Relaxed structures: GeBiSbSe4

Sheets with different numbers of (0001) layers were taken from layered GeBiSbSe4, stacked as in the bulk. Each sheet stands free in vacuum, and its atoms and in-plane lattice relaxed.

GeBiSbSe4 (R3m), relaxed in LDA (CP2K):
{"group": "R3m", "cell": {"a": 4.001, "c": 37.754}, "sites": [["Bi", "3a", 0, 0, 0.997], ["Ge", "3a", 0, 0, 0.5672], ["Sb", "3a", 0, 0, 0.4308], ["Se", "3a", 0, 0, 0.1382], ["Se", "3a", 0, 0, 0.2859], ["Se", "3a", 0, 0, 0.7138], ["Se", "3a", 0, 0, 0.8671]]}

A sheet of GeBiSbSe4 (R3m), 1 layer, relaxed in r2SCAN+rVV10 (VASP):
7
Lattice="4.007 0 0 -2.0035 3.4701 0 0 0 23.4834" pbc="T T F"
Se 0 0 6.429
Ge 2.003 1.157 7.677
Se 0 2.313 9.931
Bi 0 0 11.586
Se 2.003 1.157 13.578
Sb 0 2.313 15.471
Se 0 0 17.016

A sheet of GeBiSbSe4 (R3m), 1 layer, relaxed in LDA (CP2K):
7
Lattice="3.9599 0 0 -1.98 3.4294 0 0 0 23.4834" pbc="T T F"
Se 0 0 6.602
Ge 1.98 1.143 7.851
Se 0 2.286 9.869
Bi 0 0 11.544
Se 1.98 1.143 13.515
Sb 0 2.286 15.377
Se 0 0 16.93

A sheet of GeBiSbSe4 (R3m), 2 layers, relaxed in LDA (CP2K):
14
Lattice="3.9792 0 0 -1.9896 3.4461 0 0 0 36.4895" pbc="T T F"
Se 0 0 6.774
Ge 1.99 1.149 8.013
Se 0 2.297 10.025
Bi 0 0 11.69
Se 1.99 1.149 13.642
Sb 0 2.297 15.504
Se 0 0 17.062
Se 1.99 1.149 19.485
Ge 0 2.297 20.747
Se 0 0 22.737
Bi 1.99 1.149 24.411
Se 0 2.297 26.355
Sb 0 0 28.221
Se 1.99 1.149 29.755
